Relaxed structures: Lu2OSeF2

In Lu2OSeF2, every Lu atom was replaced by Sc or Y. Each began in the structure of Lu2OSeF2, and the atoms and the lattice relaxed within its symmetry.

Sc2OSeF2 (R-3m), relaxed in r2SCAN:
{"group": "R-3m", "cell": {"a": 3.683, "c": 40.497}, "sites": [["F", "6c", 0, 0, 0.0373], ["F", "6c", 0, 0, 0.3471], ["O", "6c", 0, 0, 0.1863], ["Sc", "6c", 0, 0, 0.1351], ["Sc", "6c", 0, 0, 0.2942], ["Se", "6c", 0, 0, 0.4218]]}

Y2OSeF2 (R-3m), relaxed in r2SCAN:
{"group": "R-3m", "cell": {"a": 3.905, "c": 42.509}, "sites": [["F", "6c", 0, 0, 0.0361], ["F", "6c", 0, 0, 0.3475], ["O", "6c", 0, 0, 0.1865], ["Se", "6c", 0, 0, 0.4209], ["Y", "6c", 0, 0, 0.1338], ["Y", "6c", 0, 0, 0.2937]]}

Sc2OSeF2 (R-3m), held on the lattice of Lu2OSeF2, relaxed in r2SCAN:
{"group": "R-3m", "cell": {"a": 3.832, "c": 41.752}, "sites": [["F", "6c", 0, 0, 0.0368], ["F", "6c", 0, 0, 0.3464], ["O", "6c", 0, 0, 0.1854], ["Sc", "6c", 0, 0, 0.1361], ["Sc", "6c", 0, 0, 0.295], ["Se", "6c", 0, 0, 0.4219]]}

Sc2OSeF2 (R-3m), held on the lattice of Lu2OSeF2, relaxed in PBEsol:
{"group": "R-3m", "cell": {"a": 3.812, "c": 41.498}, "sites": [["F", "6c", 0, 0, 0.0374], ["F", "6c", 0, 0, 0.3466], ["O", "6c", 0, 0, 0.1855], ["Sc", "6c", 0, 0, 0.1361], ["Sc", "6c", 0, 0, 0.2948], ["Se", "6c", 0, 0, 0.422]]}
